Relaxed structures: Al2AsSb

Biaxial strain was applied to Al2AsSb in the (001) plane. Positive strain is tensile. Indices refer to the conventional cell of the ordered crystal (P-4m2). The atoms and the rest of the lattice relaxed, so that the only stress is the imposed one.

Al2AsSb (P-4m2), relaxed in PBE+D3(BJ) (VASP):
{"group": "P-4m2", "cell": {"a": 4.181, "c": 5.915}, "sites": [["Al", "2g", 0, 0.5, 0.2306], ["As", "1b", 0.5, 0.5, 0], ["Sb", "1d", 0, 0, 0.5]]}

Al2AsSb (P-4m2), -0.75% biaxial strain in the (001) plane, relaxed in PBEsol (Quantum ESPRESSO):
{"group": "P-4m2", "cell": {"a": 4.153, "c": 5.962}, "sites": [["Al", "2g", 0, 0.5, 0.2314], ["As", "1b", 0.5, 0.5, 0], ["Sb", "1d", 0, 0, 0.5]]}

Al2AsSb (P-4m2), -0.75% biaxial strain in the (001) plane, relaxed in PBE+D3(BJ) (VASP):
{"group": "P-4m2", "cell": {"a": 4.149, "c": 5.96}, "sites": [["Al", "2g", 0, 0.5, 0.2307], ["As", "1b", 0.5, 0.5, 0], ["Sb", "1d", 0, 0, 0.5]]}

Al2AsSb (P-4m2), -0.75% biaxial strain in the (001) plane, relaxed in r2SCAN (VASP):
{"group": "P-4m2", "cell": {"a": 4.16, "c": 5.977}, "sites": [["Al", "2g", 0, 0.5, 0.2306], ["As", "1b", 0.5, 0.5, 0], ["Sb", "1d", 0, 0, 0.5]]}

Al2AsSb (P-4m2), +0.75% biaxial strain in the (001) plane, relaxed in PBEsol (Quantum ESPRESSO):
{"group": "P-4m2", "cell": {"a": 4.215, "c": 5.873}, "sites": [["Al", "2g", 0, 0.5, 0.2312], ["As", "1b", 0.5, 0.5, 0], ["Sb", "1d", 0, 0, 0.5]]}

Al2AsSb (P-4m2), +0.75% biaxial strain in the (001) plane, relaxed in PBE+D3(BJ) (VASP):
{"group": "P-4m2", "cell": {"a": 4.212, "c": 5.87}, "sites": [["Al", "2g", 0, 0.5, 0.2305], ["As", "1b", 0.5, 0.5, 0], ["Sb", "1d", 0, 0, 0.5]]}

Al2AsSb (P-4m2), +0.75% biaxial strain in the (001) plane, relaxed in r2SCAN (VASP):
{"group": "P-4m2", "cell": {"a": 4.223, "c": 5.893}, "sites": [["Al", "2g", 0, 0.5, 0.2306], ["As", "1b", 0.5, 0.5, 0], ["Sb", "1d", 0, 0, 0.5]]}

Al2AsSb (P-4m2), +1.5% biaxial strain in the (001) plane, relaxed in PBEsol (Quantum ESPRESSO):
{"group": "P-4m2", "cell": {"a": 4.247, "c": 5.827}, "sites": [["Al", "2g", 0, 0.5, 0.2311], ["As", "1b", 0.5, 0.5, 0], ["Sb", "1d", 0, 0, 0.5]]}

Al2AsSb (P-4m2), +1.5% biaxial strain in the (001) plane, relaxed in PBE+D3(BJ) (VASP):
{"group": "P-4m2", "cell": {"a": 4.243, "c": 5.824}, "sites": [["Al", "2g", 0, 0.5, 0.2304], ["As", "1b", 0.5, 0.5, 0], ["Sb", "1d", 0, 0, 0.5]]}

Al2AsSb (P-4m2), +1.5% biaxial strain in the (001) plane, relaxed in r2SCAN (VASP):
{"group": "P-4m2", "cell": {"a": 4.255, "c": 5.85}, "sites": [["Al", "2g", 0, 0.5, 0.2305], ["As", "1b", 0.5, 0.5, 0], ["Sb", "1d", 0, 0, 0.5]]}

Al2AsSb (P-4m2), +1.5% biaxial strain in the (001) plane, other dimensions held, relaxed in PBEsol (Quantum ESPRESSO):
{"group": "P-4m2", "cell": {"a": 4.247, "c": 5.918}, "sites": [["Al", "2g", 0, 0.5, 0.2315], ["As", "1b", 0.5, 0.5, 0], ["Sb", "1d", 0, 0, 0.5]]}

Al2AsSb (P-4m2), +1.5% biaxial strain in the (001) plane, other dimensions held, relaxed in PBE+D3(BJ) (VASP):
{"group": "P-4m2", "cell": {"a": 4.243, "c": 5.915}, "sites": [["Al", "2g", 0, 0.5, 0.2309], ["As", "1b", 0.5, 0.5, 0], ["Sb", "1d", 0, 0, 0.5]]}

Al2AsSb (P-4m2), +1.5% biaxial strain in the (001) plane, other dimensions held, relaxed in r2SCAN (VASP):
{"group": "P-4m2", "cell": {"a": 4.255, "c": 5.935}, "sites": [["Al", "2g", 0, 0.5, 0.2309], ["As", "1b", 0.5, 0.5, 0], ["Sb", "1d", 0, 0, 0.5]]}
